Computed properties of ZrVB2 (P4/mmm)

ZrVB2 was built from ZrVC2 (P4/mmm; itself made from HfZrC2 by substitution) by replacing C by B.

Method
PBEsol: plane-wave DFT, gave the structure
SevenNet-l3i5: machine-learned potential, relaxed for itself

Computing times, on virtual CPUs of a shared Intel Xeon (Granite Rapids) server
Method | k-points | One run
PBEsol | 12×12×8 | 18 s on 1 CPU
r2SCAN | 12×12×8 | 99 s on 1 CPU
SevenNet-l3i5 | n/a | under 1 s on 1 CPU
One run is the wall time to compute the 4-atom cell from scratch, at fixed geometry with those k-points, plus any analysis of its bands, orbitals and charges, which differs between methods.

The plasma energy is the unscreened one, from the bands' slopes on the Fermi surface, which was sampled on a fine grid of its own, and not on the k-mesh. It is not the plasmon's energy, which is shifted by transitions between bands. Among metals that have been measured, Drude fits to optical data mostly come within 10% of such values for simple and noble metals. They are up to about 40% lower for transition metals and their compounds, and lower still for strongly correlated ones. The mean over directions is a root mean square. The resistivity is only the part that phonons cause in a perfect, ordered crystal, by the Boltzmann equation with harmonic phonons and no thermal expansion. In tests, half of 39 compounds measured 1.2 to 2 times PBEsol's, in part from their defects. A third measured more, carbides often several times as much, and a few somewhat less. The mean over directions is the inverse of the mean conductivity, and is near a polycrystal's value.

Structure
data_ZrVB2
_symmetry_space_group_name_H-M 'P4/mmm'
_symmetry_Int_Tables_number 123
_cell_length_a 3.238
_cell_length_b 3.238
_cell_length_c 4.551
_cell_angle_alpha 90
_cell_angle_beta 90
_cell_angle_gamma 90
loop_
_atom_site_label
_atom_site_fract_x
_atom_site_fract_y
_atom_site_fract_z
B1 0 0 0.5
B2 0.5 0.5 0
V1 0 0 0
Zr1 0.5 0.5 0.5

Properties
Formation energy (eV/atom): PBEsol gives −0.265, SevenNet-l3i5 gives −0.104
Volume per atom (Å³): PBEsol gives 11.93, SevenNet-l3i5 gives 12.66
Resistivity from phonons at 300 K (mean over directions), in μΩ cm: PBEsol gives 9.65
Drude plasma energy (mean over directions), in eV: PBEsol gives 5.83

It has no band gap in PBEsol, and the states at the Fermi level are mainly V d, B p and Zr d.

Stability
At 0 K, PBEsol finds no imaginary vibration in a supercell of 108 atoms, though SevenNet-l3i5 finds it unstable, with imaginary vibration in a supercell of 32 atoms (down to 103i cm⁻¹).